Computed properties of AuTlSe2 (I-4m2)

AuTlSe2 was modelled from AgTlTe2 (I-4m2) by replacing Te by Se, then replacing Ag by Au.

The geometry is from r2SCAN (VASP, 450 eV cutoff) under symmetry constraints. Values from PBEsol (Quantum ESPRESSO), r2SCAN+D4 (VASP) and LDA (VASP) follow a separate relaxation.

Computing times, on virtual CPUs of a shared Intel Xeon server
Method | k-points | One run
r2SCAN (VASP) | 11×11×11 | not given
r2SCAN (GPAW) | 11×11×11 | 6.5 min on 8 CPUs
PBEsol (Quantum ESPRESSO) | 11×11×11 | not given
LDA (VASP) | 11×11×11 | not given
r2SCAN+D4 (VASP) | 11×11×11 | not given
One run is the wall time to compute the 4-atom cell from scratch, at fixed geometry with those k-points, plus any analysis of its bands, orbitals and charges, which differs between methods.

The Fermi velocity is from interpolated bands, which at times puts it 10 to 20% too low. The density of states is a broadened average over interpolated bands, and can be 20% or more from the value at the Fermi level itself.

The crystal is tetragonal, I-4m2 (No. 119), with a = 3.776 Å, c = 14.527 Å. Its sites are Au 2d (1/2, 0, 1/4); Se 4e (0, 0, 0.3648); Tl 2a (0, 0, 0).

Method | Formation energy (eV/atom) | Volume per atom (Å³) | Density of states at E_F (states/eV per atom) | Mean Fermi velocity (10⁵ m/s)
r2SCAN | −0.019 | 25.90 | 0.73 | 4.0
PBEsol | 0.029 | 24.39 | 0.70 | 4.4
r2SCAN+D4 | −0.012 | 25.36 | 0.72 | 4.1
LDA | 0.035 | 23.56 | 0.65 | 4.7

It has no band gap in r2SCAN, and the states at the Fermi level are mainly Se p and Au d. The machine-learned potential MACE-MPA-0 has no result, as it relaxes the crystal to another structure.

At 0 K, local-orbital LDA in the program SIESTA finds no imaginary vibration at the zone centre.